Relaxed structures: Li5PCl2

In Li5PCl2, one Li atom in 20 (site 4 of 5) was replaced by Na or Mg. All runs used one cell of 32 atoms, in which the atoms and the lattice relaxed.

Na substituting for Li (site 4 of 5) in Li5PCl2 (P2/m), 1 in 20, relaxed in PBE (VASP):
32
Lattice="-7.25 4.1522 -0.233 7.25 4.1522 0.233 0.5238 -4.1522 -10.0308" pbc="T T T"
Cl 7.523 0 -9.799
Na -4.484 0 -9.669
Li 2.822 0 -9.128
Li 0.469 0 -7.625
Li -3.36 2.075 -7.595
Li 0.418 4.152 -7.619
Li 3.89 2.077 -7.362
P 2.743 0 -6.669
Cl -0.858 2.072 -6.66
P 2.717 4.152 -6.667
Cl 6.392 2.081 -6.427
Li -5.586 2.076 -6.147
Li 1.664 2.076 -5.914
Li -2.296 0 -5.831
Li -2.282 4.152 -5.795
Li 2.793 0 -4.185
Li 2.795 4.152 -4.21
Li -1.154 2.07 -4.106
Li 6.096 2.082 -3.873
Cl -5.885 2.097 -3.548
Cl 1.365 2.055 -3.315
P -2.211 4.152 -3.303
P 5.009 4.152 -3.143
Li -3.353 2.069 -2.628
Li -0.005 0 -2.382
Li 3.897 2.083 -2.395
Li 0.12 4.152 -2.427
Li -2.093 4.152 -0.865
Li 4.917 4.152 -0.705
Cl 0.085 4.152 -0.004
Cl 3.731 2.194 0.115
Cl 3.731 6.111 0.115

Mg substituting for Li (site 4 of 5) in Li5PCl2 (P2/m), 1 in 20, spin-polarized, relaxed in PBE (VASP):
32
Lattice="-7.1775 4.228 -0.1826 7.1775 4.228 0.1826 0.5876 -4.228 -9.9659" pbc="T T T"
Cl 0.566 0 -9.946
Cl 4.234 -1.818 -9.817
Cl 4.234 1.818 -9.817
Cl 7.584 0 -9.693
Mg -4.345 0 -9.508
Li 2.804 0 -9.09
Li 0.482 0 -7.587
Li -3.224 2.192 -7.561
Li 0.391 4.228 -7.51
Li 3.954 2.036 -7.379
P -4.396 0 -6.972
P 2.736 0 -6.62
Cl -0.799 2.127 -6.62
Cl 6.378 2.101 -6.438
Li -5.475 2.12 -6.106
Li 1.702 2.108 -5.924
Li -2.166 0 -5.796
Li -2.237 4.228 -5.713
Li 2.803 4.228 -4.22
Li 2.778 0 -4.14
Li -1.098 2.125 -4.043
Li 6.079 2.103 -3.86
Cl 1.411 2.192 -3.385
Cl 1.411 6.264 -3.385
P -2.146 0 -3.344
P -2.15 4.228 -3.286
Li -3.327 2.124 -2.572
Li 3.851 2.104 -2.389
Li 0.123 4.228 -2.372
Li 0.123 0 -2.33
Li -2.231 4.228 -0.866
Li 4.882 4.228 -0.733
